Relaxed structures: La4RhPtTe2

One point defect at a time was put into La4RhPtTe2: Rh-on-Te antisite (site 1 of 2); La vacancy (next to 2 Pt, 1 Rh and 3 Te). The perfect cell has 32 atoms. Its lattice was held, and the atoms relaxed.

La4RhPtTe2 (P2/m), relaxed in r2SCAN:
{"group": "P2/m", "cell": {"a": 7.451, "b": 4.304, "c": 8.081, "beta": 107.91}, "sites": [["La", "2m", 0.2567, 0, 0.7877], ["La", "2n", 0.2329, 0.5, 0.2115], ["Pt", "1e", 0.5, 0.5, 0], ["Rh", "1a", 0, 0, 0], ["Te", "1f", 0, 0.5, 0.5], ["Te", "1g", 0.5, 0, 0.5]]}

La4RhPtTe2 (P2/m), relaxed in PBEsol:
{"group": "P2/m", "cell": {"a": 7.322, "b": 4.231, "c": 7.979, "beta": 107.83}, "sites": [["La", "2m", 0.2564, 0, 0.7864], ["La", "2n", 0.2333, 0.5, 0.2127], ["Pt", "1e", 0.5, 0.5, 0], ["Rh", "1a", 0, 0, 0], ["Te", "1f", 0, 0.5, 0.5], ["Te", "1g", 0.5, 0, 0.5]]}

A neutral Rh-on-Te antisite (site 1 of 2) in La4RhPtTe2 (P2/m), 32-atom cell, relaxed in r2SCAN:
{"group": "C2/m", "cell": {"a": 14.902, "b": 17.217, "c": 9.153, "beta": 122.85}, "sites": [["La", "4i", 0.2392, 0.5, 0.2086], ["La", "4i", 0.2425, 0.5, 0.7614], ["La", "8j", 0.0088, 0.383, 0.7593], ["La", "8j", 0.0212, 0.1242, 0.7988], ["La", "8j", 0.2353, 0.2516, 0.2055], ["Pt", "2a", 0, 0, 0], ["Pt", "2b", 0, 0.5, 0], ["Pt", "4g", 0, 0.258, 0], ["Rh", "2d", 0, 0.5, 0.5], ["Rh", "8j", 0.2471, 0.3759, 0.9934], ["Te", "2c", 0, 0, 0.5], ["Te", "4h", 0, 0.2457, 0.5], ["Te", "8j", 0.2444, 0.1266, 0.4966]]}

A neutral Rh-on-Te antisite (site 1 of 2) in La4RhPtTe2 (P2/m), 32-atom cell, relaxed in PBEsol:
{"group": "C2/m", "cell": {"a": 14.644, "b": 16.923, "c": 9.028, "beta": 122.71}, "sites": [["La", "4i", 0.2395, 0.5, 0.2103], ["La", "4i", 0.2438, 0.5, 0.7627], ["La", "8j", 0.0084, 0.3829, 0.7586], ["La", "8j", 0.0205, 0.1248, 0.7978], ["La", "8j", 0.2363, 0.2513, 0.2073], ["Pt", "2a", 0, 0, 0], ["Pt", "2b", 0, 0.5, 0], ["Pt", "4g", 0, 0.2591, 0], ["Rh", "2d", 0, 0.5, 0.5], ["Rh", "8j", 0.2468, 0.3759, 0.9932], ["Te", "2c", 0, 0, 0.5], ["Te", "4h", 0, 0.2453, 0.5], ["Te", "8j", 0.2438, 0.1268, 0.4964]]}

A neutral La vacancy (next to 2 Pt, 1 Rh and 3 Te) in La4RhPtTe2 (P2/m), 32-atom cell, relaxed in r2SCAN:
31
Lattice="4.963 0 7.6904 -7.4508 8.6083 -0.0021 -7.4508 -8.6083 -0.0021" pbc="T T T"
Pt -3.743 -2.085 0.01
Pt -3.743 2.085 0.01
Rh -7.35 0 0.065
La -9.908 -4.366 1.618
La -6.278 -2.099 1.613
La -9.867 0 1.633
La -6.278 2.099 1.613
La -9.908 4.366 1.618
La -6.226 -6.462 1.662
La -2.411 0 1.668
La -6.226 6.462 1.662
Te -4.979 -4.271 3.838
Te -8.698 -2.177 3.842
Te -4.968 0 3.85
Te 2.486 0 3.85
Te -8.698 2.177 3.842
Te -4.979 4.271 3.838
Te -1.231 -2.13 3.853
Te -1.231 2.13 3.853
La -3.736 -6.484 6.022
La -3.736 6.484 6.022
La -0.061 -4.243 6.053
La -3.651 -2.141 6.064
La -7.534 0 6.053
La -3.651 2.141 6.064
La -0.061 4.243 6.053
Rh -2.478 -4.299 7.666
Pt -6.214 -2.167 7.669
Rh 4.94 0 7.686
Pt -6.214 2.167 7.669
Rh -2.478 4.299 7.666

A neutral La vacancy (next to 2 Pt, 1 Rh and 3 Te) in La4RhPtTe2 (P2/m), 32-atom cell, relaxed in PBEsol:
31
Lattice="4.8772 0 7.5975 -7.3221 8.4616 -0.002 -7.3221 -8.4616 -0.002" pbc="T T T"
Rh -7.164 0 0.044
La -6.116 -6.35 1.638
La -9.748 -4.321 1.594
La -6.164 -2.071 1.618
La -9.684 0 1.617
La -6.164 2.071 1.618
La -9.748 4.321 1.594
La -6.116 6.35 1.638
La -2.396 0 1.658
Te -4.886 -4.197 3.798
Te -8.56 -2.152 3.798
Te -1.192 -2.074 3.815
Te -4.886 0 3.819
Te 2.434 0 3.799
Te -1.192 2.074 3.815
Te -8.56 2.152 3.798
Te -4.886 4.197 3.798
La -3.687 -6.379 5.953
La -0.047 -4.161 5.976
La -3.569 -2.095 5.992
La -7.4 0 5.967
La -3.569 2.095 5.992
La -0.047 4.161 5.976
La -3.687 6.379 5.953
Rh -2.446 -4.241 7.582
Pt -6.093 -2.133 7.577
Pt 1.15 -1.98 7.569
Rh 4.86 0 7.593
Pt 1.15 1.98 7.569
Pt -6.093 2.133 7.577
Rh -2.446 4.241 7.582
